Relaxed structures from a DFT study of Zr on B's site in BP (F-43m)

They can include metastable forms and reference structures, such as a clean host or a free molecule. Learned potentials proposed many of the starting structures, and made any amorphous part.

A periodic cell (B26P27Zr, charge +1), relaxed in r2SCAN:
54
Lattice="-6.8043 0 6.8043 0 6.8043 6.8043 -6.8043 6.8043 0" pbc="T T T"
Zr -0.467 0.481 0.53
B -6.755 4.458 2.308
B -4.457 6.754 2.311
P -3.383 3.385 3.369
P -5.653 5.654 3.384
P -7.906 7.91 3.396
B -2.252 2.257 4.509
B -4.516 4.518 4.518
B -6.778 6.782 4.526
P -5.66 3.392 5.638
P -7.926 5.661 5.648
P -3.391 5.661 5.639
P -10.184 7.923 5.637
P -5.657 7.929 5.649
P -7.917 10.188 5.638
B -4.468 2.309 6.742
B -2.307 4.467 6.743
B -6.78 4.531 6.777
B -9.055 6.796 6.789
B -4.525 6.784 6.778
B -6.793 9.058 6.79
P -7.909 3.401 7.894
P -10.184 5.655 7.91
P -5.658 5.663 7.914
P -7.926 7.928 7.915
P -3.395 7.915 7.894
P -10.199 10.201 7.907
P -5.652 10.189 7.909
P -12.119 8.14 8.133
P -8.138 12.12 8.129
B -4.512 9.059 9.049
B -9.055 4.515 9.051
B -4.532 4.536 9.064
B -6.791 6.796 9.051
B -13.56 9.113 9.108
B -9.055 9.059 9.059
B -9.107 13.567 9.106
P -7.922 5.655 10.172
P -10.193 7.915 10.195
P -5.651 7.928 10.172
P -12.466 10.248 10.232
P -7.911 10.195 10.194
P -10.243 12.472 10.232
B -9.102 6.769 11.264
B -11.335 9.067 11.332
B -6.769 9.103 11.264
B -9.063 11.337 11.331
B -6.801 4.568 11.362
B -4.563 6.807 11.361
P -8.102 8.102 12.148
P -10.238 10.242 12.452
P -12.541 12.551 12.518
B -9.103 9.108 13.54
B -11.366 11.37 13.6

A periodic cell (B26P27Zr, charge -1), relaxed in r2SCAN:
54
Lattice="-6.8043 0 6.8043 0 6.8043 6.8043 -6.8043 6.8043 0" pbc="T T T"
Zr -6.173 6.179 0.061
B -2.31 0.041 2.321
B -4.544 2.29 2.256
B -0.038 2.316 2.321
B -2.288 4.546 2.259
P -3.422 3.423 3.395
P -5.704 5.705 3.383
P -7.968 7.972 3.404
B -4.478 0.1 4.535
B -9.054 4.545 4.528
B -0.102 4.487 4.54
B -4.565 4.565 4.524
B -6.83 6.832 4.534
B -4.545 9.057 4.529
B -2.297 2.299 4.568
P -5.687 3.428 5.659
P -7.949 5.692 5.662
P -3.428 5.687 5.659
P -10.228 7.986 5.7
P -5.691 7.951 5.662
P -7.986 10.231 5.699
B -4.534 2.349 6.83
B -2.347 4.534 6.831
B -6.822 4.556 6.809
B -9.083 6.835 6.808
B -4.554 6.823 6.809
B -6.834 9.086 6.807
P -7.948 3.404 7.929
P -10.218 5.682 7.896
P -5.687 5.689 7.937
P -7.95 7.953 7.938
P -3.401 7.951 7.927
P -10.241 10.241 7.943
P -5.68 10.218 7.895
P -12.443 8.145 8.035
P -8.135 12.44 8.034
B -4.566 4.567 9.092
B -11.364 6.833 9.07
B -6.815 6.815 9.091
B -9.09 9.091 9.068
B -6.833 11.361 9.071
P -7.959 5.671 10.203
P -10.209 7.933 10.188
P -5.668 7.959 10.201
P -12.522 10.22 10.222
P -7.93 10.207 10.188
P -10.211 12.522 10.215
B -9.081 6.812 11.334
B -6.811 9.078 11.335
P -11.954 11.96 11.883
P -7.869 7.864 12.444
P -10.13 10.132 12.448
B -9.005 9.009 13.594
B -11.214 11.217 13.592

A periodic cell (B26P27Zr, charge -1, atomic moments summing to 1.1 μB), relaxed in r2SCAN:
54
Lattice="-6.8043 0 6.8043 0 6.8043 6.8043 -6.8043 6.8043 0" pbc="T T T"
B -4.502 2.28 2.24
B -6.732 4.537 2.295
B -9.104 6.847 2.357
P -3.372 3.422 3.37
P -5.641 5.712 3.359
P -7.902 7.957 3.377
B -4.528 0.019 4.541
B -6.768 2.314 4.486
B -2.236 2.285 4.517
B -4.516 4.569 4.504
B -6.775 6.824 4.521
B -9.053 4.539 4.563
P -5.645 3.421 5.626
P -3.376 5.705 5.625
P -10.185 7.958 5.638
P -5.646 7.956 5.646
P -7.909 10.23 5.636
P -7.913 5.687 5.653
B -4.515 2.293 6.75
B -2.299 4.516 6.718
B -9.029 2.272 6.77
B -11.316 4.546 6.774
B -6.774 4.552 6.783
B -9.05 6.825 6.782
B -4.51 6.814 6.783
B -6.786 9.093 6.785
Zr -7.331 13.351 7.263
P -7.899 3.412 7.908
P -10.189 5.691 7.905
P -5.649 5.682 7.912
P -3.359 7.927 7.907
P -7.919 7.954 7.91
P -10.227 10.188 7.888
P -5.65 10.231 7.905
P -12.359 8.05 7.964
P -8.541 11.847 8.52
B -9.044 4.553 9.039
B -6.78 6.822 9.05
B -4.539 4.544 9.067
B -11.297 6.841 9.055
B -13.565 9.115 9.073
B -9.057 9.069 9.055
P -7.918 5.683 10.171
P -10.188 7.94 10.165
P -5.64 7.958 10.176
P -12.47 10.235 10.196
P -7.905 10.212 10.199
P -10.231 12.488 10.246
B -6.771 4.554 11.317
B -9.071 6.84 11.271
B -11.317 9.086 11.32
P -7.969 8.038 12.284
P -12.442 12.477 12.421
P -10.188 10.21 12.473

A periodic cell (B26P27Zr, atomic moments summing to 0.4 μB), relaxed in r2SCAN:
54
Lattice="-6.8043 0 6.8043 0 6.8043 6.8043 -6.8043 6.8043 0" pbc="T T T"
Zr -6.227 6.241 0.459
B -2.336 0.047 2.318
B -0.044 2.339 2.315
P -3.418 3.42 3.369
P -5.703 5.702 3.384
P -7.959 7.961 3.387
B -4.484 0.051 4.47
B -2.29 2.29 4.532
B -0.047 4.49 4.474
B -4.553 4.554 4.506
B -6.828 6.83 4.526
P -5.682 3.42 5.641
P -7.947 5.682 5.648
P -3.418 5.683 5.642
P -5.681 7.948 5.648
P -10.213 7.963 5.651
P -7.961 10.217 5.652
B -4.502 2.339 6.773
B -2.337 4.503 6.774
B -6.811 4.553 6.792
B -9.079 6.829 6.781
B -4.55 6.813 6.792
B -6.828 9.079 6.781
P -7.949 3.412 7.911
P -10.201 5.695 7.883
P -5.678 5.679 7.921
P -7.946 7.948 7.916
P -3.411 7.951 7.91
P -10.217 10.217 7.921
P -5.696 10.203 7.882
P -12.325 8.254 8.112
P -8.245 12.328 8.11
B -9.094 4.545 9.048
B -4.544 9.096 9.047
B -4.553 4.552 9.076
B -11.303 6.846 9.101
B -6.811 6.812 9.058
B -9.074 9.074 9.065
B -6.847 11.307 9.102
P -7.949 5.674 10.173
P -10.168 7.934 10.222
P -5.673 7.951 10.172
P -12.511 10.211 10.2
P -7.932 10.169 10.22
P -10.208 12.507 10.199
B -11.344 9.07 11.33
B -9.067 11.343 11.33
B -9.041 6.798 11.356
B -6.798 9.042 11.355
P -12.226 12.229 12.068
P -10.154 10.156 12.446
P -7.843 7.841 12.507
B -11.276 11.278 13.535
B -9.022 9.023 13.592

A periodic cell (B26P27Zr, charge +2, atomic moments summing to 0.7 μB), relaxed in r2SCAN:
54
Lattice="-6.8043 0 6.8043 0 6.8043 6.8043 -6.8043 6.8043 0" pbc="T T T"
Zr -0.413 0.44 0.586
P -3.388 3.392 3.367
P -5.667 5.669 3.378
P -7.907 7.914 3.398
B -2.258 2.262 4.499
B -9.071 4.534 4.537
B -4.528 4.527 4.498
B -6.784 6.789 4.526
B -4.571 0.011 4.561
P -5.666 3.414 5.634
P -3.414 5.667 5.632
P -10.181 7.927 5.636
P -7.923 10.186 5.637
P -7.93 5.668 5.653
P -5.663 7.934 5.654
B -4.469 2.323 6.711
B -2.322 4.47 6.709
B -6.785 4.54 6.778
B -11.36 4.561 6.8
B -9.058 6.802 6.788
B -4.533 6.79 6.778
B -6.798 9.062 6.788
P -7.907 3.41 7.903
P -10.182 5.659 7.91
P -5.666 5.672 7.92
P -7.927 7.931 7.917
P -3.402 7.913 7.902
P -10.206 10.209 7.944
P -5.655 10.187 7.91
P -12.07 8.226 8.166
P -8.22 12.075 8.155
B -9.057 4.521 9.054
B -4.546 4.553 9.076
B -11.269 6.767 9.095
B -6.797 6.803 9.053
B -13.56 9.13 9.109
B -9.053 9.057 9.061
B -4.517 9.062 9.053
B -6.768 11.27 9.093
B -9.118 13.569 9.104
P -7.925 5.66 10.176
P -10.193 7.934 10.211
P -5.655 7.931 10.176
P -7.927 10.196 10.21
P -12.468 10.26 10.255
P -10.251 12.474 10.253
B -9.105 6.769 11.268
B -11.334 9.077 11.343
B -6.771 9.103 11.27
B -6.809 4.578 11.368
P -8.083 8.079 12.177
P -10.227 10.233 12.473
P -12.535 12.546 12.534
B -9.084 9.089 13.554

A periodic cell (B26P27Zr, atomic moments summing to 0.5 μB), relaxed in r2SCAN:
54
Lattice="-6.8043 0 6.8043 0 6.8043 6.8043 -6.8043 6.8043 0" pbc="T T T"
Zr -0.544 0.086 0.617
B -4.488 2.263 2.273
B -6.681 4.524 2.325
B -9.127 6.808 2.386
P -3.351 3.4 3.39
P -5.596 5.7 3.393
P -7.887 7.916 3.414
B -6.743 2.305 4.495
B -4.484 4.546 4.529
B -6.746 6.797 4.548
B -9.031 9.069 4.536
B -9.032 4.528 4.569
B -11.353 6.8 4.595
P -5.619 3.401 5.65
P -3.359 5.698 5.635
P -7.889 5.662 5.672
P -10.163 7.93 5.661
P -5.624 7.943 5.667
P -7.891 10.203 5.654
B -2.281 4.516 6.723
B -9.032 2.269 6.774
B -11.308 4.545 6.806
B -6.747 4.527 6.797
B -9.021 6.803 6.802
B -4.498 6.795 6.798
B -11.256 9.109 6.763
B -6.762 9.078 6.809
P -7.88 3.39 7.914
P -10.149 5.665 7.928
P -5.628 5.662 7.932
P -7.893 7.938 7.929
P -3.368 7.916 7.928
P -10.175 10.201 7.904
P -5.619 10.211 7.931
P -12.207 8.054 8.034
P -8.412 11.897 8.45
B -9.018 4.523 9.062
B -11.219 6.813 9.109
B -6.758 6.804 9.067
B -13.548 9.072 9.081
B -9.012 9.077 9.068
B -11.317 11.327 9.081
P -7.891 5.664 10.186
P -10.14 7.943 10.193
P -5.626 7.934 10.2
P -12.446 10.208 10.218
P -7.866 10.216 10.214
P -10.242 12.459 10.283
B -9.052 6.817 11.278
B -11.293 9.069 11.339
B -13.57 11.343 11.349
P -7.971 8.043 12.259
P -10.182 10.21 12.483
P -12.502 12.493 12.52

A periodic cell (B63P64Zr, atomic moments summing to 0.5 μB), relaxed in r2SCAN:
128
Lattice="-9.0723 0 9.0723 0 9.0723 9.0723 -9.0723 9.0723 0" pbc="T T T"
B -6.814 6.816 0.013
Zr -0.604 0.177 0.608
B -4.538 2.268 2.272
B -6.804 4.532 2.274
B -2.26 4.521 2.261
B -9.007 6.754 2.344
B -2.37 0.013 2.374
P -3.398 3.4 3.399
P -5.667 5.671 3.401
P -7.914 7.959 3.41
P -10.196 10.196 3.421
B -9.066 4.526 4.546
B -4.532 4.533 4.534
B -6.797 6.805 4.54
B -11.342 11.34 4.541
B -6.797 11.339 4.546
B -9.074 13.613 4.547
B -11.342 6.795 4.56
B -13.657 9.069 4.586
B -9.062 9.065 4.551
P -5.666 3.402 5.667
P -7.936 5.673 5.67
P -3.401 5.671 5.668
P -10.206 7.936 5.681
P -5.669 7.944 5.669
P -12.477 10.203 5.673
P -7.935 10.213 5.679
P -10.207 12.475 5.674
B -9.056 2.333 6.725
B -11.344 4.536 6.808
B -6.798 4.543 6.799
B -2.272 4.532 6.806
B -13.621 6.809 6.818
B -9.069 6.8 6.808
B -4.539 6.805 6.798
B -0.011 6.816 6.814
B -11.338 9.071 6.808
B -6.805 9.069 6.807
B -13.602 11.337 6.799
B -9.073 11.342 6.811
B -4.545 11.339 6.798
B -6.812 13.621 6.814
B -6.851 0.01 6.851
P -7.928 3.409 7.927
P -10.207 5.67 7.938
P -5.669 5.673 7.935
P -12.474 7.941 7.941
P -7.939 7.939 7.94
P -3.41 7.958 7.913
P -14.734 10.214 7.938
P -10.207 10.208 7.94
P -5.678 10.213 7.936
P -12.477 12.472 7.938
P -7.943 12.486 7.943
P -10.21 14.746 7.93
B -2.342 6.753 9.008
B -6.726 2.332 9.056
B -9.061 4.533 9.063
B -4.544 4.525 9.066
B -11.338 6.801 9.073
B -6.806 6.8 9.07
B -13.602 9.075 9.076
B -9.073 9.071 9.073
B -4.549 9.065 9.064
B -11.339 11.339 9.072
B -6.809 11.342 9.074
B -9.079 13.617 9.08
B -4.546 13.613 9.074
P -10.188 3.393 10.188
P -12.468 5.665 10.204
P -7.937 5.67 10.207
P -14.725 7.941 10.214
P -10.207 7.94 10.206
P -5.679 7.936 10.207
P -12.471 10.211 10.208
P -7.94 10.208 10.207
P -3.419 10.196 10.196
P -14.715 12.507 10.209
P -10.207 12.472 10.207
P -5.673 12.475 10.207
P -12.514 14.71 10.186
P -7.931 14.746 10.212
P -16.752 10.338 10.313
P -10.704 16.461 10.705
B -13.598 6.797 11.341
B -9.072 6.802 11.339
B -4.558 6.795 11.345
B -11.338 9.072 11.34
B -6.807 9.071 11.34
B -13.596 11.348 11.345
B -9.071 11.339 11.34
B -15.879 13.608 11.346
B -11.334 13.603 11.337
B -15.783 9.083 11.4
B -18.11 11.347 11.352
P -10.204 5.665 12.468
P -12.472 7.94 12.471
P -7.941 7.941 12.474
P -14.699 10.215 12.507
P -10.208 10.211 12.471
P -5.673 10.203 12.477
P -17.01 12.484 12.495
P -12.472 12.49 12.471
P -7.94 12.473 12.477
P -14.757 14.746 12.485
P -10.184 14.712 12.514
P -12.541 17 12.543
B -11.34 6.797 13.598
B -6.817 6.808 13.622
B -13.606 9.072 13.609
B -9.075 9.075 13.603
B -11.344 11.349 13.597
B -6.798 11.338 13.602
B -13.613 13.614 13.614
P -10.214 7.939 14.725
P -12.504 10.214 14.701
P -7.938 10.215 14.733
P -10.209 12.507 14.714
P -14.75 12.489 14.75
P -12.485 14.747 14.757
P -17.024 14.756 14.754
P -14.786 17.019 14.785
B -11.396 9.083 15.785
P -10.309 10.339 16.75
P -12.494 12.484 17.008
P -14.755 14.757 17.025
P -17.069 17.035 17.067
B -11.35 11.348 18.109

A periodic cell (B63P64Zr, charge +1), relaxed in r2SCAN:
128
Lattice="-9.0723 0 9.0723 0 9.0723 9.0723 -9.0723 9.0723 0" pbc="T T T"
B -4.558 4.559 0.002
B -6.838 6.839 0.02
Zr -0.52 0.519 0.52
B -4.527 2.267 2.267
B -6.797 4.528 2.271
B -2.266 4.527 2.267
B -9.046 6.713 2.35
B -4.526 6.798 2.271
B -6.709 9.046 2.353
P -3.396 3.396 3.398
P -5.664 5.665 3.401
P -7.93 7.929 3.418
P -10.186 10.184 3.416
B -6.797 2.272 4.528
B -2.266 2.267 4.529
B -9.066 4.538 4.537
B -4.531 4.533 4.533
B -6.796 6.797 4.542
B -2.27 6.798 4.527
B -9.059 9.061 4.549
B -4.535 9.065 4.537
B -4.56 0.001 4.561
B 0 4.559 4.56
B -11.344 6.8 4.553
B -6.8 11.346 4.553
P -5.664 3.4 5.666
P -7.937 5.67 5.671
P -3.4 5.665 5.666
P -10.207 7.936 5.679
P -5.67 7.936 5.671
P -12.471 10.202 5.67
P -7.935 10.207 5.679
P -10.202 12.471 5.669
B -9.046 2.352 6.71
B -2.352 9.046 6.71
B -6.838 0.02 6.84
B -4.527 2.272 6.799
B -6.796 4.542 6.798
B -2.27 4.528 6.798
B -11.344 4.552 6.801
B -13.627 6.819 6.82
B -9.069 6.806 6.805
B -4.541 6.797 6.798
B -0.018 6.839 6.84
B -11.339 9.074 6.809
B -6.804 9.07 6.806
B -9.073 11.341 6.808
B -4.551 11.346 6.802
B -6.818 13.628 6.82
P -7.93 3.416 7.932
P -10.207 5.678 7.936
P -5.67 5.67 7.938
P -12.476 7.941 7.943
P -7.939 7.939 7.939
P -3.416 7.929 7.933
P -14.727 10.212 7.936
P -10.206 10.207 7.941
P -5.678 10.207 7.937
P -12.472 12.473 7.939
P -7.942 12.476 7.943
P -10.212 14.729 7.935
B -6.709 2.352 9.048
B -2.348 6.713 9.048
B -9.059 4.549 9.061
B -4.536 4.538 9.067
B -11.339 6.807 9.074
B -6.804 6.806 9.07
B -13.604 9.078 9.079
B -9.072 9.074 9.073
B -4.548 9.061 9.061
B -11.34 11.342 9.074
B -6.807 11.341 9.074
B -9.077 13.607 9.078
P -10.184 3.415 10.186
P -12.47 5.667 10.204
P -7.935 5.678 10.209
P -14.727 7.933 10.213
P -10.206 7.94 10.207
P -5.678 7.936 10.209
P -12.47 10.209 10.21
P -7.94 10.207 10.207
P -3.414 10.184 10.188
P -14.701 12.521 10.207
P -10.208 12.472 10.209
P -5.668 12.471 10.204
P -12.519 14.704 10.206
P -7.933 14.728 10.214
P -16.643 10.412 10.414
P -10.409 16.654 10.411
B -6.799 4.553 11.345
B -9.073 6.808 11.341
B -4.552 6.8 11.345
B -11.34 9.074 11.341
B -6.807 9.074 11.341
B -13.6 11.347 11.345
B -9.073 11.341 11.341
B -11.344 13.604 11.345
B -18.093 11.382 11.383
B -11.385 18.092 11.386
P -10.202 5.667 12.472
P -12.471 7.936 12.473
P -7.942 7.941 12.477
P -14.701 10.208 12.521
P -10.208 10.209 12.472
P -5.668 10.202 12.473
P -16.998 12.512 12.513
P -12.478 12.481 12.48
P -7.937 12.473 12.473
P -10.205 14.704 12.52
P -14.754 14.754 12.494
P -12.514 16.997 12.515
B -6.818 6.819 13.629
B -9.077 9.078 13.605
B -11.344 11.346 13.602
B -13.615 13.617 13.617
P -10.212 7.933 14.729
P -12.52 10.208 14.703
P -7.933 10.212 14.729
P -10.206 12.521 14.703
P -14.754 12.493 14.756
P -17.027 14.771 14.773
P -12.492 14.754 14.756
P -14.772 17.026 14.773
P -10.411 10.411 16.645
P -12.511 12.512 17.001
P -14.771 14.771 17.028
P -17.087 17.086 17.089
B -11.381 11.381 18.095

A periodic cell (B63P64Zr, charge -1), relaxed in r2SCAN:
128
Lattice="-9.0723 0 9.0723 0 9.0723 9.0723 -9.0723 9.0723 0" pbc="T T T"
B -2.225 2.227 0.01
B -6.687 6.688 0.03
Zr -8.453 8.458 0.076
B -2.338 0.009 2.331
B -4.54 2.272 2.269
B -0.008 2.339 2.331
B -6.802 4.529 2.272
P -3.403 3.405 3.405
P -5.672 5.672 3.4
P -7.954 7.956 3.39
P -10.212 10.213 3.407
B -6.8 2.265 4.54
B -4.537 4.539 4.54
B -11.335 6.8 4.536
B -6.81 6.812 4.523
B -2.263 6.802 4.54
B -13.593 9.081 4.534
B -9.079 9.08 4.535
B -11.342 11.344 4.548
B -6.799 11.336 4.536
B -9.079 13.594 4.534
P -5.668 3.402 5.676
P -7.939 5.674 5.665
P -3.4 5.669 5.676
P -10.206 7.939 5.669
P -5.673 7.941 5.665
P -12.474 10.211 5.677
P -7.937 10.207 5.67
P -10.21 12.475 5.678
B -6.721 0.075 6.769
B -9.062 2.26 6.815
B -11.326 4.522 6.812
B -6.804 4.544 6.803
B -0.073 6.723 6.77
B -13.584 6.802 6.8
B -9.071 6.806 6.804
B -4.542 6.805 6.803
B -11.336 9.075 6.806
B -6.805 9.072 6.804
B -2.257 9.064 6.817
B -13.601 11.348 6.819
B -9.075 11.337 6.806
B -4.521 11.327 6.812
B -11.346 13.603 6.819
B -6.802 13.584 6.8
P -7.929 3.414 7.943
P -10.201 5.669 7.942
P -5.67 5.671 7.941
P -12.463 7.94 7.939
P -7.937 7.938 7.94
P -3.413 7.93 7.943
P -10.206 10.206 7.941
P -5.668 10.203 7.942
P -7.939 12.464 7.939
P -14.734 10.232 7.964
P -12.473 12.474 7.95
P -10.23 14.736 7.965
B -6.751 2.352 9.095
B -13.563 4.491 9.071
B -9.067 4.541 9.079
B -11.336 6.806 9.076
B -6.804 6.805 9.077
B -2.352 6.751 9.095
B -13.594 9.082 9.074
B -9.071 9.072 9.076
B -4.54 9.068 9.079
B -11.338 11.338 9.078
B -6.805 11.336 9.076
B -13.609 13.609 9.081
B -9.081 13.594 9.074
P -10.203 3.408 10.215
P -12.47 5.666 10.203
P -7.935 5.673 10.215
P -14.726 7.939 10.193
P -10.203 7.936 10.212
P -5.672 7.936 10.215
P -12.464 10.208 10.214
P -7.936 10.204 10.212
P -3.406 10.205 10.215
P -14.713 12.513 10.215
P -10.207 12.465 10.214
P -5.665 12.471 10.204
P -12.513 14.713 10.215
P -7.939 14.727 10.193
P -16.927 10.432 10.322
P -10.432 16.927 10.321
B -11.342 4.543 11.342
B -13.601 6.803 11.344
B -9.072 6.805 11.347
B -15.867 9.1 11.343
B -11.333 9.072 11.348
B -6.804 9.073 11.347
B -13.598 11.347 11.344
B -9.071 11.334 11.348
B -11.346 13.6 11.344
B -9.098 15.87 11.342
B -15.872 13.618 11.355
B -13.618 15.873 11.354
P -10.203 5.665 12.479
P -12.467 7.935 12.478
P -7.935 7.937 12.479
P -14.726 10.203 12.477
P -10.198 10.199 12.488
P -5.664 10.206 12.477
P -17.009 12.502 12.507
P -12.467 12.468 12.489
P -7.934 12.468 12.477
P -14.746 14.747 12.491
P -10.202 14.728 12.475
P -12.501 17.01 12.507
B -6.808 6.809 13.614
B -13.599 9.073 13.612
B -9.064 9.065 13.626
B -11.332 11.333 13.623
B -13.604 13.605 13.618
B -9.071 13.601 13.611
P -14.732 12.459 14.746
P -17.033 14.705 14.72
P -12.458 14.733 14.746
P -14.703 17.034 14.72
P -10.208 7.927 14.754
P -12.462 10.191 14.753
P -7.925 10.21 14.753
P -10.189 12.465 14.752
P -16.474 16.476 16.435
P -10.152 10.155 17.028
P -12.434 12.435 17.023
P -14.678 14.679 16.998

A periodic cell (B63P64Zr, atomic moments summing to 0.4 μB), relaxed in r2SCAN:
128
Lattice="-9.0723 0 9.0723 0 9.0723 9.0723 -9.0723 9.0723 0" pbc="T T T"
B -6.85 6.841 0.018
Zr -0.574 0.567 0.58
B -2.266 4.518 2.267
B -4.528 6.79 2.272
B -9.049 6.698 2.353
B -6.712 9.045 2.352
P -3.396 3.387 3.396
P -5.666 5.657 3.402
P -7.934 7.922 3.413
P -10.179 10.173 3.418
B -9.073 4.532 4.539
B -4.532 4.523 4.533
B -6.799 6.791 4.542
B -2.271 6.79 4.529
B -4.54 9.062 4.541
B -11.337 11.329 4.526
B -11.348 6.792 4.554
B -9.059 9.05 4.551
B -6.803 11.339 4.555
B -9.074 13.627 4.565
P -5.665 3.391 5.666
P -7.939 5.663 5.671
P -3.401 5.657 5.667
P -10.209 7.928 5.68
P -5.672 7.929 5.673
P -12.471 10.196 5.668
P -7.937 10.199 5.68
P -10.203 12.464 5.669
B -9.054 2.342 6.714
B -2.351 9.044 6.714
B -11.347 4.546 6.802
B -6.796 4.536 6.797
B -13.632 6.815 6.822
B -9.07 6.798 6.806
B -4.541 6.791 6.799
B -11.341 9.067 6.809
B -6.806 9.062 6.807
B -13.599 11.333 6.8
B -9.075 11.332 6.809
B -4.554 11.338 6.804
B -11.344 13.59 6.8
B -6.821 13.621 6.822
B -6.851 0.013 6.852
B -0.018 6.84 6.85
P -7.93 3.408 7.93
P -10.208 5.673 7.937
P -5.67 5.663 7.939
P -12.478 7.938 7.945
P -7.94 7.933 7.941
P -3.413 7.922 7.934
P -14.731 10.209 7.938
P -10.207 10.2 7.943
P -5.679 10.199 7.938
P -12.477 12.467 7.941
P -7.944 12.469 7.944
P -10.214 14.72 7.935
B -2.351 6.698 9.05
B -6.714 2.341 9.054
B -9.058 4.543 9.059
B -11.34 6.801 9.076
B -6.805 6.798 9.071
B -13.608 9.072 9.081
B -9.075 9.066 9.075
B -4.55 9.05 9.06
B -11.343 11.333 9.076
B -6.808 11.332 9.075
B -13.611 13.604 9.074
B -9.08 13.595 9.081
B -4.565 13.628 9.075
P -10.181 3.411 10.181
P -12.472 5.661 10.203
P -7.936 5.673 10.209
P -14.732 7.929 10.217
P -10.209 7.936 10.21
P -5.679 7.928 10.21
P -12.475 10.204 10.213
P -7.942 10.2 10.208
P -3.417 10.173 10.18
P -14.707 12.514 10.206
P -10.211 12.464 10.212
P -5.669 12.464 10.204
P -12.52 14.698 10.208
P -7.935 14.721 10.215
P -16.656 10.398 10.405
P -10.409 16.641 10.41
B -6.801 4.546 11.348
B -9.075 6.801 11.342
B -11.343 9.068 11.344
B -6.808 9.067 11.342
B -13.607 11.339 11.347
B -9.075 11.333 11.344
B -4.525 11.329 11.337
B -11.347 13.594 11.348
B -6.8 13.591 11.345
B -13.626 15.864 11.349
B -18.086 11.383 11.388
B -11.388 18.078 11.389
P -10.203 5.66 12.473
P -12.476 7.932 12.477
P -7.944 7.938 12.479
P -14.707 10.199 12.523
P -10.212 10.204 12.476
P -5.667 10.196 12.472
P -17.002 12.51 12.517
P -12.483 12.472 12.484
P -7.941 12.467 12.477
P -14.758 14.75 12.498
P -10.207 14.698 12.521
P -12.515 16.995 12.515
B -6.821 6.815 13.634
B -9.08 9.072 13.609
B -11.347 11.338 13.608
B -6.799 11.333 13.6
B -13.618 13.609 13.619
B -13.635 18.137 13.636
P -10.216 7.929 14.732
P -12.522 10.198 14.708
P -7.938 10.209 14.733
P -10.205 12.514 14.707
P -14.756 12.486 14.757
P -12.497 14.749 14.759
P -17.03 14.77 14.78
P -14.78 17.027 14.781
P -10.404 10.396 16.656
P -12.517 12.51 17.003
P -14.779 14.771 17.031
P -17.114 17.105 17.113
B -11.387 11.382 18.086

A periodic cell (B63P64Zr, atomic moments summing to 0.4 μB), relaxed in r2SCAN:
128
Lattice="-9.0723 0 9.0723 0 9.0723 9.0723 -9.0723 9.0723 0" pbc="T T T"
B -2.223 2.23 0.018
Zr -8.463 8.539 0.567
B -2.347 0.01 2.339
B -2.278 4.546 2.27
B -4.547 6.808 2.263
B -0.024 2.369 2.353
P -3.408 3.405 3.4
P -5.677 5.679 3.393
P -7.967 7.969 3.412
P -10.214 10.214 3.411
B -2.278 2.265 4.54
B -4.542 4.537 4.529
B -6.808 6.81 4.521
B -2.276 6.8 4.526
B -9.088 9.081 4.545
B -9.079 13.595 4.539
B -6.801 11.344 4.552
P -5.672 3.406 5.663
P -7.944 5.676 5.662
P -3.407 5.669 5.664
P -10.212 7.939 5.673
P -5.67 7.945 5.665
P -12.478 10.205 5.665
P -7.94 10.21 5.673
P -10.209 12.47 5.666
B -6.73 0.011 6.722
B -0.026 6.711 6.697
B -9.054 2.23 6.845
B -4.534 2.264 6.794
B -11.325 4.515 6.817
B -6.801 4.546 6.793
B -2.276 4.519 6.795
B -9.072 6.804 6.802
B -4.544 6.8 6.796
B -11.341 9.071 6.801
B -6.806 9.07 6.804
B -2.22 9.056 6.85
B -9.078 11.333 6.803
B -4.512 11.324 6.818
B -6.8 13.589 6.797
P -7.927 3.419 7.934
P -10.202 5.671 7.94
P -5.668 5.669 7.937
P -12.468 7.938 7.929
P -7.938 7.938 7.938
P -3.412 7.93 7.935
P -14.73 10.213 7.931
P -10.206 10.204 7.937
P -5.667 10.203 7.941
P -12.479 12.469 7.933
P -7.939 12.465 7.931
P -10.217 14.728 7.926
B -6.719 2.36 9.051
B -9.067 4.538 9.077
B -2.363 6.715 9.05
B -11.339 6.804 9.071
B -6.803 6.8 9.071
B -13.593 9.081 9.055
B -9.072 9.068 9.071
B -4.537 9.064 9.076
B -11.34 11.335 9.065
B -6.805 11.335 9.072
B -13.605 13.598 9.063
B -9.088 13.592 9.056
B -4.514 13.583 9.069
P -10.21 3.422 10.217
P -12.481 5.675 10.2
P -7.933 5.671 10.21
P -10.204 7.937 10.206
P -5.671 7.933 10.208
P -14.721 7.97 10.178
P -12.469 10.211 10.204
P -7.938 10.204 10.206
P -3.409 10.208 10.213
P -14.692 12.513 10.202
P -10.212 12.467 10.203
P -5.67 12.476 10.2
P -12.518 14.692 10.201
P -7.966 14.731 10.18
P -16.806 10.601 10.425
P -10.53 16.817 10.371
B -9.071 6.798 11.34
B -11.338 9.069 11.337
B -6.803 9.067 11.34
B -13.591 11.342 11.343
B -9.071 11.336 11.336
B -4.544 11.341 11.341
B -15.871 13.606 11.345
B -11.346 13.59 11.344
B -6.807 13.615 11.333
B -13.612 15.864 11.341
B -15.832 9.142 11.387
B -9.122 15.828 11.381
P -10.206 5.669 12.476
P -12.479 7.945 12.472
P -7.935 7.933 12.472
P -14.704 10.224 12.511
P -10.202 10.204 12.475
P -5.67 10.204 12.473
P -17.016 12.516 12.524
P -12.463 12.463 12.493
P -7.943 12.478 12.47
P -14.739 14.738 12.476
P -10.215 14.709 12.507
P -12.511 17.006 12.514
B -13.583 9.075 13.631
B -9.066 9.064 13.604
B -11.325 11.325 13.63
B -6.803 11.343 13.597
B -13.602 13.6 13.613
B -9.074 13.586 13.626
B -15.874 15.863 13.603
B -11.345 15.865 13.622
B -13.607 18.141 13.606
P -10.211 7.931 14.729
P -7.931 10.21 14.732
P -17.017 14.688 14.694
P -14.699 17.008 14.705
P -12.438 10.186 14.777
P -10.184 12.446 14.773
P -14.723 12.463 14.754
P -12.464 14.724 14.752
B -13.595 15.865 15.873
P -16.838 16.796 16.661
P -12.44 12.445 17.03
P -14.706 14.704 17.002
P -10.104 10.123 17.113
B -15.83 15.826 18.09
